TiPtSi2 (Pm)

The starting structure is that of PtSi (Pnma), with 1/2 of the Pt replaced by Ti in one ordered arrangement.

Method
The DFT code relaxed the cell in PBEsol, with the DFT code's soft PAW datasets, plane waves to 420 eV, Gaussian smearing of 0.1 eV. A copy was also relaxed with the machine-learned potential PET-OMAD-S.

Computing times, on virtual CPUs of a shared Intel Xeon (Granite Rapids) server
Method | k-points | One run
PBEsol | 5×9×3 | 5.4 min on 1 CPU
PET-OMAD-S | n/a | under 1 s on 1 CPU
One run is the wall time to compute the 16-atom cell from scratch, at fixed geometry with those k-points, plus any analysis of its bands, orbitals and charges, which differs between methods.

The density of states is a broadened average over interpolated bands, and can be 20% or more from the value at the Fermi level itself. The k-mesh alone can make changes of about 3% in the density of states, so its trend here is hardly resolved.

Structure
The crystal is monoclinic (Pm). Its primitive cell in extended XYZ format, in Å:
16
Lattice="5.5917 0 -0.0005 0 3.3754 0 -0.0583 0 12.852" pbc="T T T"
Si 1.821 0 0.492
Si 3.59 1.688 5.995
Si 4.622 0 2.792
Si 0.93 1.688 3.609
Si 1.854 0 6.849
Si 3.651 1.688 12.563
Si 4.759 0 9.169
Si 0.891 1.688 9.938
Ti 5.483 0 5.207
Ti 2.711 0 10.873
Ti 2.918 1.688 8.441
Ti 5.455 0 11.623
Pt 2.734 0 4.466
Pt 2.801 1.688 2.054
Pt 0.018 1.688 1.204
Pt 0.028 1.688 7.538

Properties
Method | Formation energy (eV/atom) | Volume per atom (Å³) | Bulk modulus (GPa) | Density of states within 0.4 eV of E_F (states/eV per atom)
PBEsol | −0.613 | 15.16 | n/a | 0.60
PET-OMAD-S | −0.615 | 15.14 | 153 | n/a

It has no band gap in PBEsol, and the states at the Fermi level are mainly Ti d.

Stability
At 0 K, PET-OMAD-S finds it unstable, with imaginary vibration in a supercell of 32 atoms (down to 45i cm⁻¹).